CrVTe4 (P-6m2)

The starting structure is that of WSe2 (P6_3/mmc), with W replaced by equal parts of Cr and V and Se replaced by Te in one ordered arrangement.

Method
The geometry is from rev-vdW-DF2 (VASP, 500 eV cutoff) under symmetry constraints. Single-point runs followed with r2SCAN+rVV10 (VASP) and LDA (GPAW).

Computing times, on virtual CPUs of a shared server
Method | k-points | One run
rev-vdW-DF2 (VASP) | 12×12×3 | 13 min on 2 CPUs
r2SCAN+rVV10 (VASP) | 12×12×3 | 18 min on 4 CPUs
One run is the wall time to compute the 6-atom cell from scratch, at fixed geometry with those k-points, plus any analysis of its bands, orbitals and charges, which differs between methods.

The density of states is a broadened average over interpolated bands, and can be 20% or more from the value at the Fermi level itself. The orbitals' densities at the program's own Fermi level add up to more than the rev-vdW-DF2 density of states. Two such values in three are over 10% too low, and some by half. The spins were started parallel, and another order may lie lower.

Structure
The crystal is hexagonal (P-6m2). Its primitive cell in JSON:
{"lattice_angstrom": [[3.5267, 0.0, 0.0], [-1.7634, 3.0542, 0.0], [0.0, 0.0, 13.5483]], "species": ["V", "Cr", "Te", "Te", "Te", "Te"], "fractional": [[0.3333, 0.6667, 0.0], [0.6667, 0.3333, 0.5], [0.3333, 0.6667, 0.6244], [0.6667, 0.3333, 0.1297], [0.3333, 0.6667, 0.3756], [0.6667, 0.3333, 0.8703]]}

Properties
Property | rev-vdW-DF2 | r2SCAN+rVV10 | LDA
Formation energy (eV/atom) | −0.181 | n/a | n/a
Spin moment per atom (μB) | 0.14 | 0.51 | 0.13
Volume per atom (Å³) | 24.32 | n/a | n/a
Density of states at E_F (states/eV per atom) | 0.35 | 0.36 | 0.43

It has no band gap in rev-vdW-DF2, and the states at the Fermi level are mainly V d and Cr d.